Relaxed structures: GeSi2N4

A uniaxial stress strained GeSi2N4 along [010]. Positive strain is tensile. Indices refer to the conventional cell of the ordered crystal (Pm). On the hexagonal axes of the simpler crystal in which Si and Ge aren't told apart, [010] is of the type <0001>. The atoms and the rest of the lattice relaxed, so that the only stress is the imposed one.

GeSi2N4 (Pm), -2% uniaxial strain along [010], relaxed in LDA (GPAW):
{"group": "Pm", "cell": {"a": 7.758, "b": 2.898, "c": 7.777, "beta": 119.77}, "sites": [["Ge", "1a", 0.1784, 0, 0.4116], ["Ge", "1b", 0.7597, 0.5, 0.1693], ["N", "1a", 0.3344, 0, 0.2961], ["N", "1a", 0.3414, 0, 0.6789], ["N", "1a", 0.6941, 0, 0.0139], ["N", "1a", 0.9733, 0, 0.6725], ["N", "1b", 0.0246, 0.5, 0.3374], ["N", "1b", 0.3026, 0.5, 0.9724], ["N", "1b", 0.6628, 0.5, 0.3399], ["N", "1b", 0.6679, 0.5, 0.6934], ["Si", "1a", 0.2336, 0, 0.8284], ["Si", "1a", 0.593, 0, 0.7617], ["Si", "1b", 0.4069, 0.5, 0.2304], ["Si", "1b", 0.8273, 0.5, 0.5941]]}

GeSi2N4 (Pm), -1% uniaxial strain along [010], relaxed in LDA (GPAW):
{"group": "Pm", "cell": {"a": 7.744, "b": 2.927, "c": 7.759, "beta": 119.77}, "sites": [["Ge", "1a", 0.178, 0, 0.4109], ["Ge", "1b", 0.76, 0.5, 0.169], ["N", "1a", 0.3347, 0, 0.2954], ["N", "1a", 0.3413, 0, 0.6788], ["N", "1a", 0.695, 0, 0.0149], ["N", "1a", 0.9724, 0, 0.6724], ["N", "1b", 0.0257, 0.5, 0.3371], ["N", "1b", 0.3016, 0.5, 0.9716], ["N", "1b", 0.6628, 0.5, 0.34], ["N", "1b", 0.6679, 0.5, 0.6944], ["Si", "1a", 0.2332, 0, 0.8286], ["Si", "1a", 0.5934, 0, 0.762], ["Si", "1b", 0.4065, 0.5, 0.2303], ["Si", "1b", 0.8274, 0.5, 0.5947]]}

GeSi2N4 (Pm), +1% uniaxial strain along [010], relaxed in LDA (GPAW):
{"group": "Pm", "cell": {"a": 7.714, "b": 2.986, "c": 7.724, "beta": 119.75}, "sites": [["Ge", "1a", 0.1773, 0, 0.4095], ["Ge", "1b", 0.7606, 0.5, 0.1683], ["N", "1a", 0.3355, 0, 0.2941], ["N", "1a", 0.341, 0, 0.6788], ["N", "1a", 0.697, 0, 0.017], ["N", "1a", 0.9705, 0, 0.6724], ["N", "1b", 0.0279, 0.5, 0.3364], ["N", "1b", 0.2996, 0.5, 0.9699], ["N", "1b", 0.663, 0.5, 0.34], ["N", "1b", 0.6679, 0.5, 0.6965], ["Si", "1a", 0.2322, 0, 0.8289], ["Si", "1a", 0.594, 0, 0.7625], ["Si", "1b", 0.4057, 0.5, 0.2298], ["Si", "1b", 0.8275, 0.5, 0.5957]]}

GeSi2N4 (Pm), +2% uniaxial strain along [010], relaxed in LDA (GPAW):
{"group": "Pm", "cell": {"a": 7.699, "b": 3.016, "c": 7.706, "beta": 119.74}, "sites": [["Ge", "1a", 0.177, 0, 0.4088], ["Ge", "1b", 0.761, 0.5, 0.168], ["N", "1a", 0.3358, 0, 0.2934], ["N", "1a", 0.3409, 0, 0.6788], ["N", "1a", 0.6981, 0, 0.018], ["N", "1a", 0.9696, 0, 0.6724], ["N", "1b", 0.029, 0.5, 0.3362], ["N", "1b", 0.2986, 0.5, 0.9691], ["N", "1b", 0.6631, 0.5, 0.34], ["N", "1b", 0.6679, 0.5, 0.6976], ["Si", "1a", 0.2317, 0, 0.8291], ["Si", "1a", 0.5943, 0, 0.7629], ["Si", "1b", 0.4053, 0.5, 0.2296], ["Si", "1b", 0.8276, 0.5, 0.5962]]}

GeSi2N4 (Pm), +2% uniaxial strain along [010], other dimensions held, relaxed in LDA (GPAW):
{"group": "Pm", "cell": {"a": 7.728, "b": 3.016, "c": 7.743, "beta": 119.75}, "sites": [["Ge", "1a", 0.1778, 0, 0.409], ["Ge", "1b", 0.7617, 0.5, 0.1689], ["N", "1a", 0.3358, 0, 0.2931], ["N", "1a", 0.3409, 0, 0.6788], ["N", "1a", 0.6978, 0, 0.0184], ["N", "1a", 0.9692, 0, 0.6721], ["N", "1b", 0.0295, 0.5, 0.3361], ["N", "1b", 0.2984, 0.5, 0.9687], ["N", "1b", 0.663, 0.5, 0.34], ["N", "1b", 0.668, 0.5, 0.698], ["Si", "1a", 0.2313, 0, 0.8284], ["Si", "1a", 0.5944, 0, 0.7638], ["Si", "1b", 0.4053, 0.5, 0.2288], ["Si", "1b", 0.8268, 0.5, 0.596]]}
